Relaxed structures: Ba2Si

Films of Ba2Si with (111) faces were cut to different thicknesses. Each has the bulk's composition, and bare surfaces. The in-plane lattice was held at the bulk's, and all atoms relaxed.

The (111) surface of Ba2Si (Fm-3m), 4.6 Å film, relaxed in r2SCAN (GPAW):
3
Lattice="5.6728 0 0 -2.8364 4.9128 0 0 0 15.3159" pbc="T T F"
Ba 0 0 6.405
Si 2.836 1.638 7.658
Ba 0 3.275 8.911

The (111) surface of Ba2Si (Fm-3m), 9.3 Å film, relaxed in r2SCAN (GPAW):
6
Lattice="5.6728 0 0 -2.8364 4.9128 0 0 0 19.9477" pbc="T T F"
Ba 0 0 6.425
Si 2.836 1.638 7.642
Ba 0 3.275 8.843
Ba 2.836 1.638 11.105
Si 0 3.275 12.306
Ba 0 0 13.523

The (111) surface of Ba2Si (Fm-3m), 13.9 Å film, relaxed in r2SCAN (GPAW):
9
Lattice="5.6728 0 0 -2.8364 4.9128 0 0 0 24.5796" pbc="T T F"
Ba 0 0 6.421
Si 2.836 1.638 7.639
Ba 0 3.275 8.827
Ba 2.836 1.638 11.119
Si 0 3.275 12.29
Ba 0 0 13.461
Ba 0 3.275 15.752
Si 0 0 16.941
Ba 2.836 1.638 18.159

The (111) surface of Ba2Si (Fm-3m), 18.5 Å film, relaxed in r2SCAN (GPAW):
12
Lattice="5.6728 0 0 -2.8364 4.9128 0 0 0 29.2114" pbc="T T F"
Ba 0 0 6.429
Si 2.836 1.638 7.647
Ba 0 3.275 8.835
Ba 2.836 1.638 11.126
Si 0 3.275 12.294
Ba 0 0 13.446
Ba 0 3.275 15.765
Si 0 0 16.917
Ba 2.836 1.638 18.086
Ba 0 0 20.377
Si 2.836 1.638 21.564
Ba 0 3.275 22.783
